Relaxed structures: Zn2GeSiN4

The amount of S in Zn2GeSiN4 was varied, by putting it in place of one N atom (site 3 of 4) in cells of 32 and 16 atoms. In each cell the atoms and the lattice relaxed.

S substituting for N (site 3 of 4) in Zn2GeSiN4 (Pc), 6.25% S, relaxed in PBEsol (VASP):
32
Lattice="-5.1974 0.0083 -5.3909 5.2154 -0.0172 -5.408 -5.1905 -6.4267 0.0033" pbc="T T T"
Zn -2.455 -2.126 -8.668
N -0.472 -2.479 -8.619
N -6.059 -5.554 -8.472
S -3.231 -4.073 -7.755
Ge -5.493 -3.993 -7.68
Zn 0.036 -0.762 -7.639
N 2.107 -0.658 -7.518
N -3.123 -0.597 -7.507
N -0.471 -3.964 -5.887
N -5.809 -3.938 -5.859
Zn -7.854 -4.041 -5.807
N -0.816 -0.914 -5.796
Si -2.577 -0.816 -5.836
Si 2.63 -0.792 -5.823
Zn -2.47 -4.051 -5.56
N -3.306 -2.249 -5.112
N 1.903 -2.237 -5.127
Zn -5.166 -5.664 -4.979
Ge -5.188 -2.382 -5.006
Ge 0.021 -2.381 -5.008
Zn 0.046 -5.687 -4.922
N -8.294 -5.873 -4.835
N -3.112 -5.847 -4.81
Si -7.657 -5.87 -3.21
Zn -2.652 -2.392 -3.157
N -0.6 -2.439 -3.236
Si -2.625 -5.659 -3.109
N -5.95 -5.587 -3.092
N -3.307 -4.189 -2.409
Ge -5.199 -4.045 -2.3
Zn 0.033 -0.801 -2.217
N -0.824 -0.893 -0.363

S substituting for N (site 3 of 4) in Zn2GeSiN4 (Pc), 12.5% S, relaxed in PBEsol (VASP):
16
Lattice="-5.2244 0.017 0.0048 0.0048 -0.0228 -5.4776 0.0203 -6.5754 -0.0272" pbc="T T T"
N -3.315 -2.271 -5.204
Zn -5.176 -5.806 -5.055
Ge -5.208 -2.411 -5.07
N -3.107 -6.037 -4.953
Si -2.49 -6.04 -3.301
N -0.544 -2.427 -3.301
Zn -2.53 -2.192 -3.329
N -0.782 -5.85 -3.219
S -3.229 -4.182 -2.406
Ge -0.397 -4.116 -2.34
Zn -5.175 -0.801 -2.257
N -3.137 -0.647 -2.14
Si -2.575 -0.818 -0.462
N -0.546 -4.009 -0.392
N -0.811 -0.928 -0.423
Zn -2.55 -4.113 -0.147
